Relaxed structures: Ga3Se2S

In Ga3Se2S, one S atom in 6 (site 2 of 2) was replaced by P or Bi. All runs used one cell of 36 atoms, in which the atoms and the lattice relaxed.

Ga3Se2S (P3m1), relaxed in r2SCAN+D3(BJ) (our DFT code):
{"group": "P3m1", "cell": {"a": 3.697, "c": 23.818}, "sites": [["Ga", "1a", 0, 0, 0.0546], ["Ga", "1a", 0, 0, 0.9526], ["Ga", "1b", "1/3", "2/3", 0.6122], ["Ga", "1b", "1/3", "2/3", 0.7142], ["Ga", "1c", "2/3", "1/3", 0.2825], ["Ga", "1c", "2/3", "1/3", 0.3849], ["S", "1b", "1/3", "2/3", 0.2401], ["S", "1b", "1/3", "2/3", 0.4274], ["Se", "1a", 0, 0, 0.5627], ["Se", "1a", 0, 0, 0.7637], ["Se", "1c", "2/3", "1/3", 0.1041], ["Se", "1c", "2/3", "1/3", 0.9031]]}

Ga3Se2S (P3m1), relaxed in rVV10 (our DFT code):
{"group": "P3m1", "cell": {"a": 3.785, "c": 23.701}, "sites": [["Ga", "1a", 0, 0, 0.0485], ["Ga", "1a", 0, 0, 0.9441], ["Ga", "1b", "1/3", "2/3", 0.2847], ["Ga", "1b", "1/3", "2/3", 0.3892], ["Ga", "1c", "2/3", "1/3", 0.6138], ["Ga", "1c", "2/3", "1/3", 0.7187], ["S", "1b", "1/3", "2/3", 0.5706], ["S", "1b", "1/3", "2/3", 0.7619], ["Se", "1a", 0, 0, 0.2339], ["Se", "1a", 0, 0, 0.44], ["Se", "1c", "2/3", "1/3", 0.0994], ["Se", "1c", "2/3", "1/3", 0.8933]]}

Ga3Se2S (P3m1), relaxed in vdW-DF2 (VASP):
{"group": "P3m1", "cell": {"a": 3.891, "c": 24.463}, "sites": [["Ga", "1a", 0, 0, 0.0477], ["Ga", "1a", 0, 0, 0.9443], ["Ga", "1b", "1/3", "2/3", 0.6144], ["Ga", "1b", "1/3", "2/3", 0.7181], ["Ga", "1c", "2/3", "1/3", 0.2855], ["Ga", "1c", "2/3", "1/3", 0.3889], ["S", "1c", "2/3", "1/3", 0.5728], ["S", "1c", "2/3", "1/3", 0.7598], ["Se", "1a", 0, 0, 0.2362], ["Se", "1a", 0, 0, 0.4381], ["Se", "1b", "1/3", "2/3", 0.0971], ["Se", "1b", "1/3", "2/3", 0.8951]]}

Ga3Se2S (P3m1), relaxed in r2SCAN+rVV10 (our DFT code):
{"group": "P3m1", "cell": {"a": 3.698, "c": 23.812}, "sites": [["Ga", "1a", 0, 0, 0.0546], ["Ga", "1a", 0, 0, 0.9526], ["Ga", "1b", "1/3", "2/3", 0.6122], ["Ga", "1b", "1/3", "2/3", 0.7142], ["Ga", "1c", "2/3", "1/3", 0.2825], ["Ga", "1c", "2/3", "1/3", 0.385], ["S", "1b", "1/3", "2/3", 0.2399], ["S", "1b", "1/3", "2/3", 0.4276], ["Se", "1a", 0, 0, 0.5625], ["Se", "1a", 0, 0, 0.7639], ["Se", "1c", "2/3", "1/3", 0.1042], ["Se", "1c", "2/3", "1/3", 0.9029]]}

Ga3Se2S (P3m1), relaxed in HSE06+D3(BJ) (our DFT code):
{"group": "P3m1", "cell": {"a": 3.673, "c": 23.251}, "sites": [["Ga", "1a", 0, 0, 0.0554], ["Ga", "1a", 0, 0, 0.9511], ["Ga", "1b", "1/3", "2/3", 0.2812], ["Ga", "1b", "1/3", "2/3", 0.3861], ["Ga", "1c", "2/3", "1/3", 0.6114], ["Ga", "1c", "2/3", "1/3", 0.7158], ["S", "1c", "2/3", "1/3", 0.2377], ["S", "1c", "2/3", "1/3", 0.4296], ["Se", "1a", 0, 0, 0.5605], ["Se", "1a", 0, 0, 0.7667], ["Se", "1b", "1/3", "2/3", 0.1063], ["Se", "1b", "1/3", "2/3", 0.9002]]}

P substituting for S (site 2 of 2) in Ga3Se2S (P3m1), 1 in 6, spin-polarized, relaxed in r2SCAN+D3(BJ) (our DFT code):
{"group": "P31m", "cell": {"a": 6.434, "c": 23.434}, "sites": [["Ga", "1a", 0, 0, 0.61], ["Ga", "1a", 0, 0, 0.7136], ["Ga", "2b", "1/3", "2/3", 0.6101], ["Ga", "2b", "1/3", "2/3", 0.7137], ["Ga", "3c", 0, 0.3257, 0.2784], ["Ga", "3c", 0, 0.3334, 0.3832], ["Ga", "3c", 0, 0.6668, 0.9551], ["Ga", "3c", 0, 0.6668, 0.0587], ["P", "1a", 0, 0, 0.2356], ["S", "1a", 0, 0, 0.4264], ["S", "2b", "1/3", "2/3", 0.2408], ["S", "2b", "1/3", "2/3", 0.4263], ["Se", "3c", 0, 0.3331, 0.1084], ["Se", "3c", 0, 0.3334, 0.9051], ["Se", "3c", 0, 0.6666, 0.5602], ["Se", "3c", 0, 0.6667, 0.7637]]}

P substituting for S (site 2 of 2) in Ga3Se2S (P3m1), 1 in 6, spin-polarized, relaxed in rVV10 (our DFT code):
{"group": "P31m", "cell": {"a": 6.579, "c": 23.431}, "sites": [["Ga", "1a", 0, 0, 0.6091], ["Ga", "1a", 0, 0, 0.7147], ["Ga", "2b", "1/3", "2/3", 0.6092], ["Ga", "2b", "1/3", "2/3", 0.7148], ["Ga", "3c", 0, 0.3237, 0.2782], ["Ga", "3c", 0, 0.3336, 0.3852], ["Ga", "3c", 0, 0.6669, 0.9531], ["Ga", "3c", 0, 0.6669, 0.0588], ["P", "1a", 0, 0, 0.2336], ["S", "1a", 0, 0, 0.4293], ["S", "2b", "1/3", "2/3", 0.2402], ["S", "2b", "1/3", "2/3", 0.4293], ["Se", "3c", 0, 0.3332, 0.1096], ["Se", "3c", 0, 0.3335, 0.9019], ["Se", "3c", 0, 0.6666, 0.5581], ["Se", "3c", 0, 0.6667, 0.766]]}

P substituting for S (site 2 of 2) in Ga3Se2S (P3m1), 1 in 6, spin-polarized, relaxed in vdW-DF2 (VASP):
{"group": "P31m", "cell": {"a": 6.761, "c": 24.271}, "sites": [["Ga", "1a", 0, 0, 0.6094], ["Ga", "1a", 0, 0, 0.7137], ["Ga", "2b", "1/3", "2/3", 0.6094], ["Ga", "2b", "1/3", "2/3", 0.7137], ["Ga", "3c", 0, 0.3231, 0.2794], ["Ga", "3c", 0, 0.3336, 0.3852], ["Ga", "3c", 0, 0.6668, 0.9535], ["Ga", "3c", 0, 0.6668, 0.0578], ["P", "1a", 0, 0, 0.2364], ["S", "1a", 0, 0, 0.4278], ["S", "2b", "1/3", "2/3", 0.243], ["S", "2b", "1/3", "2/3", 0.4278], ["Se", "3c", 0, 0.3333, 0.1071], ["Se", "3c", 0, 0.3334, 0.904], ["Se", "3c", 0, 0.6667, 0.5601], ["Se", "3c", 0, "2/3", 0.7632]]}

P substituting for S (site 2 of 2) in Ga3Se2S (P3m1), 1 in 6, spin-polarized, relaxed in r2SCAN+rVV10 (our DFT code):
{"group": "P31m", "cell": {"a": 6.436, "c": 23.429}, "sites": [["Ga", "1a", 0, 0, 0.61], ["Ga", "1a", 0, 0, 0.7137], ["Ga", "2b", "1/3", "2/3", 0.61], ["Ga", "2b", "1/3", "2/3", 0.7137], ["Ga", "3c", 0, 0.3258, 0.2784], ["Ga", "3c", 0, 0.3335, 0.3833], ["Ga", "3c", 0, 0.6668, 0.955], ["Ga", "3c", 0, 0.6668, 0.0587], ["P", "1a", 0, 0, 0.2355], ["S", "1a", 0, 0, 0.4267], ["S", "2b", "1/3", "2/3", 0.2406], ["S", "2b", "1/3", "2/3", 0.4266], ["Se", "3c", 0, 0.3331, 0.1085], ["Se", "3c", 0, 0.3334, 0.9049], ["Se", "3c", 0, 0.6666, 0.56], ["Se", "3c", 0, 0.6667, 0.7639]]}

Bi substituting for S (site 2 of 2) in Ga3Se2S (P3m1), 1 in 6, spin-polarized, relaxed in r2SCAN+D3(BJ) (our DFT code):
{"group": "P31m", "cell": {"a": 6.491, "c": 23.643}, "sites": [["Bi", "1a", 0, 0, 0.2262], ["Ga", "1a", 0, 0, 0.6111], ["Ga", "1a", 0, 0, 0.7138], ["Ga", "2b", "1/3", "2/3", 0.6111], ["Ga", "2b", "1/3", "2/3", 0.7138], ["Ga", "3c", 0, 0.3358, 0.3879], ["Ga", "3c", 0, 0.3479, 0.2844], ["Ga", "3c", 0, 0.6672, 0.9512], ["Ga", "3c", 0, 0.6679, 0.0539], ["S", "1a", 0, 0, 0.4287], ["S", "2b", "1/3", "2/3", 0.2455], ["S", "2b", "1/3", "2/3", 0.4308], ["Se", "3c", 0, 0.3338, 0.9023], ["Se", "3c", 0, 0.3342, 0.1029], ["Se", "3c", 0, 0.6667, 0.5623], ["Se", "3c", 0, 0.6667, 0.7628]]}

Bi substituting for S (site 2 of 2) in Ga3Se2S (P3m1), 1 in 6, spin-polarized, relaxed in rVV10 (our DFT code):
{"group": "P31m", "cell": {"a": 6.646, "c": 23.64}, "sites": [["Bi", "1a", 0, 0, 0.2236], ["Ga", "1a", 0, 0, 0.6103], ["Ga", "1a", 0, 0, 0.7151], ["Ga", "2b", "1/3", "2/3", 0.6103], ["Ga", "2b", "1/3", "2/3", 0.7151], ["Ga", "3c", 0, 0.3357, 0.3902], ["Ga", "3c", 0, 0.3456, 0.2842], ["Ga", "3c", 0, 0.6674, 0.9488], ["Ga", "3c", 0, 0.6681, 0.0537], ["S", "1a", 0, 0, 0.4318], ["S", "2b", "1/3", "2/3", 0.2453], ["S", "2b", "1/3", "2/3", 0.4338], ["Se", "3c", 0, 0.334, 0.8989], ["Se", "3c", 0, 0.3344, 0.1039], ["Se", "3c", 0, 0.6667, 0.5605], ["Se", "3c", 0, 0.6667, 0.7652]]}

Bi substituting for S (site 2 of 2) in Ga3Se2S (P3m1), 1 in 6, spin-polarized, relaxed in vdW-DF2 (VASP):
{"group": "P31m", "cell": {"a": 6.836, "c": 24.542}, "sites": [["Bi", "1a", 0, 0, 0.2248], ["Ga", "1a", 0, 0, 0.6107], ["Ga", "1a", 0, 0, 0.714], ["Ga", "2b", "1/3", "2/3", 0.6107], ["Ga", "2b", "1/3", "2/3", 0.714], ["Ga", "3c", 0, 0.3348, 0.3909], ["Ga", "3c", 0, 0.3392, 0.286], ["Ga", "3c", 0, 0.6671, 0.9484], ["Ga", "3c", 0, 0.6675, 0.0518], ["S", "1a", 0, 0, 0.4317], ["S", "2b", "1/3", "2/3", 0.2509], ["S", "2b", "1/3", "2/3", 0.433], ["Se", "3c", 0, 0.3337, 0.9003], ["Se", "3c", 0, 0.3343, 0.1001], ["Se", "3c", 0, 0.6667, 0.5628], ["Se", "3c", 0, 0.6667, 0.7623]]}

Bi substituting for S (site 2 of 2) in Ga3Se2S (P3m1), 1 in 6, spin-polarized, relaxed in r2SCAN+rVV10 (our DFT code):
{"group": "P31m", "cell": {"a": 6.493, "c": 23.626}, "sites": [["Bi", "1a", 0, 0, 0.2261], ["Ga", "1a", 0, 0, 0.611], ["Ga", "1a", 0, 0, 0.7139], ["Ga", "2b", "1/3", "2/3", 0.611], ["Ga", "2b", "1/3", "2/3", 0.7139], ["Ga", "3c", 0, 0.3361, 0.3878], ["Ga", "3c", 0, 0.3486, 0.2842], ["Ga", "3c", 0, 0.6672, 0.9512], ["Ga", "3c", 0, 0.668, 0.0541], ["S", "1a", 0, 0, 0.4287], ["S", "2b", "1/3", "2/3", 0.245], ["S", "2b", "1/3", "2/3", 0.431], ["Se", "3c", 0, 0.3338, 0.9022], ["Se", "3c", 0, 0.3343, 0.1033], ["Se", "3c", 0, 0.6667, 0.5621], ["Se", "3c", 0, 0.6667, 0.7631]]}
